Relaxed structures: Ca2MgAg3

In Ca2MgAg3, one Ca atom in 12 (site 2 of 3) was replaced by Na, Hf or Ta. All runs used one cell of 36 atoms, in which the atoms and the lattice relaxed.

Ca2MgAg3 (P-3m1), relaxed in PBEsol:
{"group": "P-3m1", "cell": {"a": 5.011, "c": 12.18}, "sites": [["Ag", "2c", 0, 0, 0.2565], ["Ag", "2d", "1/3", "2/3", 0.095], ["Ag", "2d", "1/3", "2/3", 0.5762], ["Ca", "1a", 0, 0, 0], ["Ca", "1b", 0, 0, 0.5], ["Ca", "2d", "1/3", "2/3", 0.8232], ["Mg", "2d", "1/3", "2/3", 0.3368]]}

Ca2MgAg3 (P-3m1), relaxed in HSE06:
{"group": "P-3m1", "cell": {"a": 5.131, "c": 12.471}, "sites": [["Ag", "2c", 0, 0, 0.2567], ["Ag", "2d", "1/3", "2/3", 0.426], ["Ag", "2d", "1/3", "2/3", 0.9049], ["Ca", "1a", 0, 0, 0], ["Ca", "1b", 0, 0, 0.5], ["Ca", "2d", "1/3", "2/3", 0.1789], ["Mg", "2d", "1/3", "2/3", 0.6634]]}

Na substituting for Ca (site 2 of 3) in Ca2MgAg3 (P-3m1), 1 in 12, relaxed in r2SCAN:
{"group": "P-31m", "cell": {"a": 8.729, "c": 12.317}, "sites": [["Ag", "2e", 0, 0, 0.2673], ["Ag", "4h", "1/3", "2/3", 0.2564], ["Ag", "6k", 0, 0.3187, 0.4258], ["Ag", "6k", 0, 0.3361, 0.9061], ["Ca", "1a", 0, 0, 0], ["Ca", "2c", "1/3", "2/3", 0], ["Ca", "2d", "1/3", "2/3", 0.5], ["Ca", "6k", 0, 0.3307, 0.1784], ["Mg", "6k", 0, 0.3365, 0.6637], ["Na", "1b", 0, 0, 0.5]]}

Na substituting for Ca (site 2 of 3) in Ca2MgAg3 (P-3m1), 1 in 12, relaxed in PBEsol:
{"group": "P-31m", "cell": {"a": 8.637, "c": 12.19}, "sites": [["Ag", "2e", 0, 0, 0.266], ["Ag", "4h", "1/3", "2/3", 0.2564], ["Ag", "6k", 0, 0.3214, 0.4239], ["Ag", "6k", 0, 0.336, 0.9059], ["Ca", "1a", 0, 0, 0], ["Ca", "2c", "1/3", "2/3", 0], ["Ca", "2d", "1/3", "2/3", 0.5], ["Ca", "6k", 0, 0.3309, 0.1768], ["Mg", "6k", 0, 0.3361, 0.6631], ["Na", "1b", 0, 0, 0.5]]}

Na substituting for Ca (site 2 of 3) in Ca2MgAg3 (P-3m1), 1 in 12, relaxed in HSE06:
{"group": "P-31m", "cell": {"a": 8.829, "c": 12.513}, "sites": [["Ag", "2e", 0, 0, 0.2677], ["Ag", "4h", "1/3", "2/3", 0.2573], ["Ag", "6k", 0, 0.3189, 0.4253], ["Ag", "6k", 0, 0.3357, 0.9068], ["Ca", "1a", 0, 0, 0], ["Ca", "2c", "1/3", "2/3", 0], ["Ca", "2d", "1/3", "2/3", 0.5], ["Ca", "6k", 0, 0.3311, 0.1784], ["Mg", "6k", 0, 0.3364, 0.6643], ["Na", "1b", 0, 0, 0.5]]}

Hf substituting for Ca (site 2 of 3) in Ca2MgAg3 (P-3m1), 1 in 12, relaxed in r2SCAN:
{"group": "P-31m", "cell": {"a": 8.72, "c": 12.282}, "sites": [["Ag", "2e", 0, 0, 0.2697], ["Ag", "4h", "1/3", "2/3", 0.2568], ["Ag", "6k", 0, 0.3127, 0.4283], ["Ag", "6k", 0, 0.3359, 0.904], ["Ca", "1a", 0, 0, 0], ["Ca", "2c", "1/3", "2/3", 0], ["Ca", "2d", "1/3", "2/3", 0.5], ["Ca", "6k", 0, 0.331, 0.1803], ["Hf", "1b", 0, 0, 0.5], ["Mg", "6k", 0, 0.3314, 0.6614]]}

Hf substituting for Ca (site 2 of 3) in Ca2MgAg3 (P-3m1), 1 in 12, relaxed in PBEsol:
{"group": "P-31m", "cell": {"a": 8.627, "c": 12.156}, "sites": [["Ag", "2e", 0, 0, 0.2696], ["Ag", "4h", "1/3", "2/3", 0.2564], ["Ag", "6k", 0, 0.3129, 0.4269], ["Ag", "6k", 0, 0.3363, 0.9048], ["Ca", "1a", 0, 0, 0], ["Ca", "2c", "1/3", "2/3", 0], ["Ca", "2d", "1/3", "2/3", 0.5], ["Ca", "6k", 0, 0.3305, 0.1784], ["Hf", "1b", 0, 0, 0.5], ["Mg", "6k", 0, 0.3334, 0.6616]]}

Hf substituting for Ca (site 2 of 3) in Ca2MgAg3 (P-3m1), 1 in 12, relaxed in HSE06:
{"group": "P-31m", "cell": {"a": 8.827, "c": 12.423}, "sites": [["Ag", "2e", 0, 0, 0.2704], ["Ag", "4h", "1/3", "2/3", 0.2571], ["Ag", "6k", 0, 0.3115, 0.429], ["Ag", "6k", 0, 0.336, 0.9035], ["Ca", "1a", 0, 0, 0], ["Ca", "2c", "1/3", "2/3", 0], ["Ca", "2d", "1/3", "2/3", 0.5], ["Ca", "6k", 0, 0.3312, 0.1812], ["Hf", "1b", 0, 0, 0.5], ["Mg", "6k", 0, 0.3296, 0.6607]]}

Ta substituting for Ca (site 2 of 3) in Ca2MgAg3 (P-3m1), 1 in 12, relaxed in r2SCAN:
{"group": "P-31m", "cell": {"a": 8.684, "c": 12.291}, "sites": [["Ag", "2e", 0, 0, 0.2752], ["Ag", "4h", "1/3", "2/3", 0.2574], ["Ag", "6k", 0, 0.3066, 0.4289], ["Ag", "6k", 0, 0.3366, 0.9043], ["Ca", "1a", 0, 0, 0], ["Ca", "2c", "1/3", "2/3", 0], ["Ca", "2d", "1/3", "2/3", 0.5], ["Ca", "6k", 0, 0.33, 0.1807], ["Mg", "6k", 0, 0.3326, 0.6604], ["Ta", "1b", 0, 0, 0.5]]}

Ta substituting for Ca (site 2 of 3) in Ca2MgAg3 (P-3m1), 1 in 12, relaxed in PBEsol:
{"group": "P-31m", "cell": {"a": 8.595, "c": 12.16}, "sites": [["Ag", "2e", 0, 0, 0.2747], ["Ag", "4h", "1/3", "2/3", 0.2569], ["Ag", "6k", 0, 0.307, 0.4275], ["Ag", "6k", 0, 0.3371, 0.905], ["Ca", "1a", 0, 0, 0], ["Ca", "2c", "1/3", "2/3", 0], ["Ca", "2d", "1/3", "2/3", 0.5], ["Ca", "6k", 0, 0.3294, 0.1788], ["Mg", "6k", 0, 0.3344, 0.6607], ["Ta", "1b", 0, 0, 0.5]]}

Ta substituting for Ca (site 2 of 3) in Ca2MgAg3 (P-3m1), 1 in 12, relaxed in HSE06:
{"group": "P-31m", "cell": {"a": 8.785, "c": 12.435}, "sites": [["Ag", "2e", 0, 0, 0.2765], ["Ag", "4h", "1/3", "2/3", 0.2578], ["Ag", "6k", 0, 0.3049, 0.4296], ["Ag", "6k", 0, 0.3369, 0.9036], ["Ca", "1a", 0, 0, 0], ["Ca", "2c", "1/3", "2/3", 0], ["Ca", "2d", "1/3", "2/3", 0.5], ["Ca", "6k", 0, 0.3303, 0.182], ["Mg", "6k", 0, 0.3308, 0.6593], ["Ta", "1b", 0, 0, 0.5]]}
